Crystal record: ZnSiPAs (P3m1)

ZnSiPAs was built from ZnSnPAs (P3m1; itself made from InP by substitution) by replacing Sn by Pb, then replacing Pb by Si.

Method
We optimised the atoms and lattice with plane-wave PBEsol in VASP, keeping the symmetry. We then ran the hybrid HSEsol (VASP) on the result. For comparison we relaxed it with the machine-learned potential PET-OMAD-S and PBEsol+D3(BJ) (GPAW).

Computing times, on virtual CPUs of a shared server
Method | k-points | One run
PBEsol (VASP) | 10×10×6 | not given
PBEsol+D3(BJ) (GPAW) | 10×10×6 | 78 s on 2 CPUs
rSCAN (GPAW) | 10×10×6 | 2.4 min on 2 CPUs
HSEsol (VASP) | 6×6×3 | not given
PET-OMAD-S | n/a | under 1 s on 1 CPU
One run is the wall time to compute the 4-atom cell from scratch, at fixed geometry with those k-points, plus any analysis of its bands, orbitals and charges, which differs between methods.

The formation energy's elemental references include orthorhombic P.

Structure
Trigonal, P3m1 (No. 156), with a = 3.843 Å, c = 6.351 Å
P 1a (0, 0, 0.121)
Zn 1b (1/3, 2/3, 0.031)
As 1b (1/3, 2/3, 0.631)
Si 1a (0, 0, 0.467)

Zn has 1 As at 2.54 and 3 P at 2.29 Å; Si has 3 As at 2.45 and 1 P at 2.20 Å.

Properties
Property | Method and value
Band gap (eV) | PBEsol gives 0.00, HSEsol gives 0.31, PBEsol+D3(BJ) gives 0.00
Formation energy (eV/atom) | PBEsol gives −0.151, PET-OMAD-S gives −0.166, PBEsol+D3(BJ) gives −0.110
Volume per atom (Å³) | PBEsol gives 20.31, PET-OMAD-S gives 20.28, PBEsol+D3(BJ) gives 19.69
Bulk modulus (GPa) | PBEsol gives 74, PET-OMAD-S gives 70
Shear modulus (GPa) | PBEsol gives 36, PET-OMAD-S gives 39
Highest TO phonon at Γ (cm⁻¹) | PBEsol gives 507, PET-OMAD-S gives 510

It has no band gap in PBEsol.

Stability
At 0 K, PBEsol finds no imaginary vibration at the zone centre.